Crystal record: GaAlPBi (Ima2)

GaAlPBi was derived from GaAlAsBi (Pmm2; itself made from GaAs by substitution) by replacing As by Sb, then replacing Sb by P, then rearranging the P and Bi atoms into a pattern of space group Ima2.

Method
The geometry is from PBE (VASP, 450 eV cutoff) under symmetry constraints. Values from the machine-learned potential PET-OMat-S follow a separate relaxation.

Computing times, on virtual CPUs of a shared server
Method | k-points | One run
PBE (VASP) | 4×4×4 | not given
MS2 (GPAW) | 4×4×4 | 7.1 min on 4 CPUs
PET-OMat-S | n/a | under 1 s on 1 CPU
One run is the wall time to compute the 16-atom cell from scratch, at fixed geometry with those k-points, plus any analysis of its bands, orbitals and charges, which differs between methods.

The formation energy's elemental references include orthorhombic P.

Structure
data_GaAlPBi
_symmetry_space_group_name_H-M 'Ima2'
_symmetry_Int_Tables_number 46
_cell_length_a 8.399
_cell_length_b 8.489
_cell_length_c 11.909
_cell_angle_alpha 90
_cell_angle_beta 90
_cell_angle_gamma 90
loop_
_atom_site_label
_atom_site_fract_x
_atom_site_fract_y
_atom_site_fract_z
Al1 0.75 0.0297 0.2371
Al2 0.25 0.5161 0.2603
Ga1 0.0115 0.7321 0.5
P1 0 0 0.8753
Bi1 0 0 0.3746
P2 0.25 0.7432 0.1214
Bi2 0.25 0.2476 0.1314

Properties
Property | PBE | PET-OMat-S
Formation energy (eV/atom) | −0.114 | −0.105
Volume per atom (Å³) | 26.53 | 26.69
Bulk modulus (GPa) | n/a | 51

It has no band gap in PBE.

Stability
At 0 K, PET-OMat-S finds no imaginary vibration at the zone centre. In PBE another ordering, of space group Pmm2, lies 11 meV/atom lower.